MgCu4O5 (R-3m)

MgCu4O5 was modelled from MgZn4O5 (R-3m; itself made from ZnO by substitution) by replacing Zn by Cu.

VASP relaxed the cell in PBE, with PBE PAW potentials (O, Mg, Cu), a 520 eV cutoff, Gaussian smearing of 0.1 eV. That geometry also served for all-electron WC (FLEUR). A copy was also relaxed with the machine-learned potential MACE-MPA-0.

Computing times, on virtual CPUs of a shared server
Method | k-points | One run
PBE (VASP) | 11×11×11 | not given
WC (FLEUR) | 11×11×11 | 13 min on 8 CPUs
MACE-MPA-0 | n/a | under 1 s on 1 CPU
One run is the wall time to compute the 10-atom cell from scratch, at fixed geometry with those k-points, plus any analysis of its bands, orbitals and charges, which differs between methods.

A machine-learned potential finds that this structure, once disturbed, distorts and gains at least 96 meV per atom. The density of states is a broadened average over interpolated bands, and can be 20% or more from the value at the Fermi level itself. PBE often misses the gap of magnetic compounds like this one. The spins were started parallel, and another order may lie lower.

Trigonal, R-3m (No. 166, hexagonal axes), with a = 3.014 Å, c = 36.663 Å
O 6c (0, 0, 0.1005), 3b (0, 0, 1/2), 6c (0, 0, 0.3011)
Mg 3a (0, 0, 0)
Cu 6c (0, 0, 0.3997), 6c (0, 0, 0.2000)

At 0 K, MACE-MPA-0 finds it unstable, with imaginary vibration at the zone centre (down to 166i cm⁻¹).

Formation energy (eV/atom): PBE gives −0.861, MACE-MPA-0 gives −0.975
Spin moment per atom (μB): PBE gives 0.11, WC gives 0.00
Volume per atom (Å³): PBE gives 9.61, MACE-MPA-0 gives 9.55
Density of states at E_F (states/eV per atom): PBE gives 0.65, WC gives 0.78

It has no band gap in PBE, and the states at the Fermi level are mainly Cu d and O p.